Relaxed structures: CuCNS

Superlattices of CuCNS and CuCNSe were built with (0001) interfaces. Each has n planes of S and then n of Se, and n was varied. Each stands free: its atoms and lattice relaxed, so the two kinds of layer share one in-plane lattice. The two pure crystals are given unstrained, in the same structure.

CuCNS (P63mc), relaxed in r2SCAN-L (VASP):
{"group": "P6_3mc", "cell": {"a": 3.797, "c": 10.961}, "sites": [["C", "2b", "1/3", "2/3", 0.28], ["Cu", "2b", "1/3", "2/3", 0.0007], ["N", "2b", "1/3", "2/3", 0.1731], ["S", "2b", "1/3", "2/3", 0.4313]]}

Cu2C2N2SeS (P3m1), 1 + 1 superlattice, relaxed in PBEsol (VASP):
{"group": "P3m1", "cell": {"a": 3.882, "c": 11.015}, "sites": [["C", "1b", "1/3", "2/3", 0.2714], ["C", "1c", "2/3", "1/3", 0.7831], ["Cu", "1b", "1/3", "2/3", 0.995], ["Cu", "1c", "2/3", "1/3", 0.5081], ["N", "1b", "1/3", "2/3", 0.165], ["N", "1c", "2/3", "1/3", 0.6764], ["S", "1c", "2/3", "1/3", 0.9339], ["Se", "1b", "1/3", "2/3", 0.4372]]}

Cu2C2N2SeS (P3m1), 1 + 1 superlattice, relaxed in r2SCAN (VASP):
{"group": "P3m1", "cell": {"a": 3.905, "c": 11.066}, "sites": [["C", "1b", "1/3", "2/3", 0.2716], ["C", "1c", "2/3", "1/3", 0.783], ["Cu", "1b", "1/3", "2/3", 0.9953], ["Cu", "1c", "2/3", "1/3", 0.508], ["N", "1b", "1/3", "2/3", 0.1661], ["N", "1c", "2/3", "1/3", 0.6773], ["S", "1c", "2/3", "1/3", 0.9327], ["Se", "1b", "1/3", "2/3", 0.4362]]}

Cu2C2N2SeS (P3m1), 1 + 1 superlattice, relaxed in r2SCAN-L (VASP):
{"group": "P3m1", "cell": {"a": 3.914, "c": 11.102}, "sites": [["C", "1b", "1/3", "2/3", 0.2713], ["C", "1c", "2/3", "1/3", 0.7833], ["Cu", "1b", "1/3", "2/3", 0.9948], ["Cu", "1c", "2/3", "1/3", 0.5085], ["N", "1b", "1/3", "2/3", 0.1659], ["N", "1c", "2/3", "1/3", 0.6777], ["S", "1c", "2/3", "1/3", 0.9328], ["Se", "1b", "1/3", "2/3", 0.4359]]}

Cu2C2N2SeS (P3m1), 2 + 2 superlattice, relaxed in HSE06 (VASP):
{"group": "P3m1", "cell": {"a": 4.002, "c": 22.161}, "sites": [["C", "1b", "1/3", "2/3", 0.1338], ["C", "1b", "1/3", "2/3", 0.644], ["C", "1c", "2/3", "1/3", 0.3889], ["C", "1c", "2/3", "1/3", 0.889], ["Cu", "1b", "1/3", "2/3", 0.505], ["Cu", "1b", "1/3", "2/3", 0.9943], ["Cu", "1c", "2/3", "1/3", 0.2499], ["Cu", "1c", "2/3", "1/3", 0.7494], ["N", "1b", "1/3", "2/3", 0.0815], ["N", "1b", "1/3", "2/3", 0.5917], ["N", "1c", "2/3", "1/3", 0.3366], ["N", "1c", "2/3", "1/3", 0.8366], ["S", "1b", "1/3", "2/3", 0.7188], ["S", "1c", "2/3", "1/3", 0.9637], ["Se", "1b", "1/3", "2/3", 0.2159], ["Se", "1c", "2/3", "1/3", 0.471]]}

Cu2C2N2SeS (P3m1), 2 + 2 superlattice, relaxed in PBEsol (VASP):
{"group": "P3m1", "cell": {"a": 3.882, "c": 22.029}, "sites": [["C", "1b", "1/3", "2/3", 0.1329], ["C", "1b", "1/3", "2/3", 0.6444], ["C", "1c", "2/3", "1/3", 0.3886], ["C", "1c", "2/3", "1/3", 0.8887], ["Cu", "1b", "1/3", "2/3", 0.5069], ["Cu", "1b", "1/3", "2/3", 0.9946], ["Cu", "1c", "2/3", "1/3", 0.2512], ["Cu", "1c", "2/3", "1/3", 0.7504], ["N", "1b", "1/3", "2/3", 0.0796], ["N", "1b", "1/3", "2/3", 0.5911], ["N", "1c", "2/3", "1/3", 0.3354], ["N", "1c", "2/3", "1/3", 0.8354], ["S", "1b", "1/3", "2/3", 0.7198], ["S", "1c", "2/3", "1/3", 0.9641], ["Se", "1b", "1/3", "2/3", 0.2158], ["Se", "1c", "2/3", "1/3", 0.4715]]}

Cu2C2N2SeS (P3m1), 2 + 2 superlattice, relaxed in r2SCAN (VASP):
{"group": "P3m1", "cell": {"a": 3.907, "c": 22.128}, "sites": [["C", "1b", "1/3", "2/3", 0.1329], ["C", "1b", "1/3", "2/3", 0.6443], ["C", "1c", "2/3", "1/3", 0.3886], ["C", "1c", "2/3", "1/3", 0.8888], ["Cu", "1b", "1/3", "2/3", 0.5068], ["Cu", "1b", "1/3", "2/3", 0.9946], ["Cu", "1c", "2/3", "1/3", 0.2511], ["Cu", "1c", "2/3", "1/3", 0.7505], ["N", "1b", "1/3", "2/3", 0.0802], ["N", "1b", "1/3", "2/3", 0.5915], ["N", "1c", "2/3", "1/3", 0.3358], ["N", "1c", "2/3", "1/3", 0.8359], ["S", "1b", "1/3", "2/3", 0.7192], ["S", "1c", "2/3", "1/3", 0.9637], ["Se", "1b", "1/3", "2/3", 0.2153], ["Se", "1c", "2/3", "1/3", 0.4709]]}

CuCNSe (P63mc), relaxed in HSE06 (VASP):
{"group": "P6_3mc", "cell": {"a": 4.109, "c": 11.22}, "sites": [["C", "2b", "1/3", "2/3", 0.2754], ["Cu", "2b", "1/3", "2/3", 0], ["N", "2b", "1/3", "2/3", 0.1721], ["Se", "2b", "1/3", "2/3", 0.4376]]}

CuCNSe (P63mc), relaxed in r2SCAN-L (VASP):
{"group": "P6_3mc", "cell": {"a": 4.036, "c": 11.237}, "sites": [["C", "2b", "1/3", "2/3", 0.2747], ["Cu", "2b", "1/3", "2/3", 0.0023], ["N", "2b", "1/3", "2/3", 0.1706], ["Se", "2b", "1/3", "2/3", 0.4375]]}
